Relaxed structures: PbC2N2S2

One point defect at a time was put into PbC2N2S2: N-on-C antisite; N vacancy; S vacancy. The perfect cell has 28 atoms. Its lattice was held, and the atoms relaxed.

PbC2N2S2 (C2/c), relaxed in HSE06:
{"group": "C2/c", "cell": {"a": 9.933, "b": 6.562, "c": 8.35, "beta": 90.38}, "sites": [["C", "8f", 0.1183, 0.3579, 0.6052], ["N", "8f", 0.0585, 0.216, 0.5573], ["Pb", "4e", 0, 0.1022, 0.25], ["S", "8f", 0.2031, 0.4485, 0.1738]]}

PbC2N2S2 (C2/c), relaxed in PBEsol:
{"group": "C2/c", "cell": {"a": 9.739, "b": 6.479, "c": 8.126, "beta": 90.57}, "sites": [["C", "8f", 0.1205, 0.364, 0.8964], ["N", "8f", 0.0583, 0.2182, 0.9438], ["Pb", "4e", 0, 0.0967, 0.25], ["S", "8f", 0.2072, 0.4394, 0.3295]]}

A neutral N-on-C antisite in PbC2N2S2 (C2/c), 28-atom cell, spin-polarized, relaxed in HSE06:
28
Lattice="0 6.5618 0 -9.9306 0 -0.2408 4.8186 -3.2809 8.4695" pbc="T T T"
N -5.663 1.906 0.321
N -0.553 5.151 0.503
C -6.244 0.947 0.674
C -1.192 4.247 0.889
S -7.077 -0.346 1.175
S -2.067 2.984 1.434
Pb -5.006 3.963 1.952
Pb -0.119 0.588 2.432
S -2.98 -0.333 2.522
S -7.935 2.935 2.654
C -3.848 0.911 3.092
C 1.158 4.234 3.38
N -4.478 1.821 3.483
N 0.561 -1.38 3.734
N -5.526 4.697 4.427
N -0.623 1.52 4.662
C -6.114 -0.961 4.878
C -1.248 2.47 4.972
S -2.127 3.765 5.385
S 2.981 0.28 5.775
Pb -4.862 2.228 6.005
S -2.851 0.38 6.292
Pb -0.185 -0.597 6.451
S 1.889 3.589 6.944
C 1.041 2.339 7.511
N -4.572 -1.922 7.721
N 0.439 1.41 7.915
N -4.367 -0.893 8.016

A neutral N-on-C antisite in PbC2N2S2 (C2/c), 28-atom cell, spin-polarized, relaxed in PBEsol:
28
Lattice="0 6.4791 0 -9.7376 0 -0.1556 4.6587 -3.2396 8.2008" pbc="T T T"
N -5.505 1.845 0.383
N -0.532 5.098 0.488
C -6.097 0.882 0.755
C -1.151 4.137 0.821
S -6.93 -0.405 1.284
S -2.018 2.843 1.282
Pb -4.921 3.875 1.969
Pb -0.073 0.594 2.167
S -2.91 -0.373 2.529
S -7.779 2.86 2.609
C -3.76 0.877 3.117
C 1.102 4.141 3.273
N -4.379 1.807 3.524
N 0.485 -1.39 3.641
N -5.499 4.652 4.435
N -0.726 1.421 4.536
C -6.111 -0.884 4.817
C -1.335 2.392 4.859
S -2.185 3.71 5.283
S 2.772 0.394 5.515
Pb -4.902 2.42 5.992
Pb -0.205 -0.614 6.18
S -3.045 0.288 6.453
S 1.821 3.587 6.73
C 0.954 2.343 7.298
N -4.222 -0.713 7.359
N -4.285 -1.841 7.633
N 0.332 1.408 7.699

A neutral N-on-C antisite in PbC2N2S2 (C2/c), 28-atom cell, spin-polarized, relaxed in r2SCAN:
28
Lattice="0 6.5728 0 -9.8314 0 -0.1586 4.7047 -3.2864 8.292" pbc="T T T"
N -5.594 1.903 0.377
N -0.546 5.147 0.504
C -6.193 0.937 0.703
C -1.192 4.234 0.88
S -7.042 -0.358 1.159
S -2.065 2.969 1.408
Pb -4.989 3.948 1.974
Pb -0.131 0.565 2.361
S -2.979 -0.333 2.505
S -7.876 2.931 2.669
C -3.839 0.91 3.076
C 1.119 4.226 3.316
N -4.472 1.827 3.468
N 0.517 -1.396 3.678
N -5.501 4.698 4.446
N -0.645 1.514 4.598
C -6.101 -0.951 4.859
C -1.274 2.473 4.899
S -2.146 3.774 5.296
S 2.886 0.307 5.616
Pb -4.857 2.267 5.98
Pb -0.206 -0.576 6.338
S -2.864 0.378 6.25
S 1.852 3.595 6.809
C 0.996 2.357 7.384
N -4.634 -1.9 7.628
N 0.38 1.43 7.791
N -4.381 -0.866 7.895

A neutral N vacancy in PbC2N2S2 (C2/c), 28-atom cell, spin-polarized, relaxed in HSE06:
27
Lattice="0 6.5618 0 -9.9306 0 -0.2408 4.8186 -3.2809 8.4695" pbc="T T T"
N -5.573 1.935 0.342
N -0.501 5.233 0.445
C -6.193 0.978 0.611
C -1.111 4.31 0.832
S -7.086 -0.336 0.976
S -1.957 3.035 1.376
Pb 0.066 0.799 1.855
Pb -4.961 3.958 1.926
S -7.865 2.918 2.561
S -2.971 -0.307 2.68
C -3.819 1.009 3.109
N -4.403 1.979 3.423
C 1.203 4.169 3.38
N 0.598 -1.474 3.784
N -5.633 -1.796 4.489
C -6.263 -0.863 4.828
N -0.731 1.375 4.799
C -1.311 2.338 5.128
S 2.817 0.424 5.561
S -2.105 3.685 5.591
Pb 0.116 -0.635 6.089
Pb -5.016 2.951 6.164
S 2.055 3.755 7.035
S -3.721 -0.426 7.342
C 1.205 2.445 7.518
C -4.482 -1.739 7.729
N 0.6 1.502 7.855

A neutral N vacancy in PbC2N2S2 (C2/c), 28-atom cell, spin-polarized, relaxed in PBEsol:
27
Lattice="0 6.4791 0 -9.7376 0 -0.1556 4.6587 -3.2396 8.2008" pbc="T T T"
N -5.454 1.898 0.348
N -0.504 5.152 0.453
C -6.086 0.927 0.608
C -1.141 4.211 0.801
S -7 -0.379 0.934
S -2.008 2.925 1.276
Pb 0.004 0.755 1.882
Pb -4.905 3.904 1.931
S -2.902 -0.334 2.588
S -7.703 2.832 2.633
C -3.745 0.968 3.069
C 1.176 4.119 3.285
N -4.334 1.939 3.423
N 0.564 -1.406 3.64
N -5.533 -1.77 4.411
N -0.758 1.39 4.605
C -6.163 -0.826 4.773
C -1.334 2.372 4.942
S 2.736 0.459 5.445
S -2.119 3.723 5.402
Pb 0.034 -0.586 5.965
Pb -4.92 2.882 6.068
S 1.972 3.723 6.795
S -3.632 -0.391 7.242
C 1.104 2.433 7.286
C -4.43 -1.708 7.597
N 0.475 1.489 7.633

A neutral N vacancy in PbC2N2S2 (C2/c), 28-atom cell, spin-polarized, relaxed in r2SCAN:
27
Lattice="0 6.5728 0 -9.8314 0 -0.1586 4.7047 -3.2864 8.292" pbc="T T T"
N -5.491 1.922 0.37
N -0.505 5.238 0.454
C -6.115 0.963 0.653
C -1.124 4.306 0.825
S -7.015 -0.338 1.027
S -1.975 3.027 1.341
Pb 0.026 0.786 1.868
Pb -4.937 3.955 1.944
S -2.96 -0.301 2.643
S -7.807 2.92 2.632
C -3.804 1.001 3.109
C 1.158 4.188 3.313
N -4.391 1.969 3.448
N 0.543 -1.449 3.68
N -5.603 -1.803 4.46
N -0.737 1.403 4.66
C -6.232 -0.864 4.809
C -1.322 2.367 5.007
S 2.758 0.419 5.474
S -2.117 3.701 5.485
Pb 0.032 -0.609 6.008
Pb -4.99 2.929 6.112
S 1.957 3.745 6.888
S -3.694 -0.412 7.254
C 1.1 2.448 7.372
C -4.473 -1.725 7.64
N 0.484 1.504 7.712
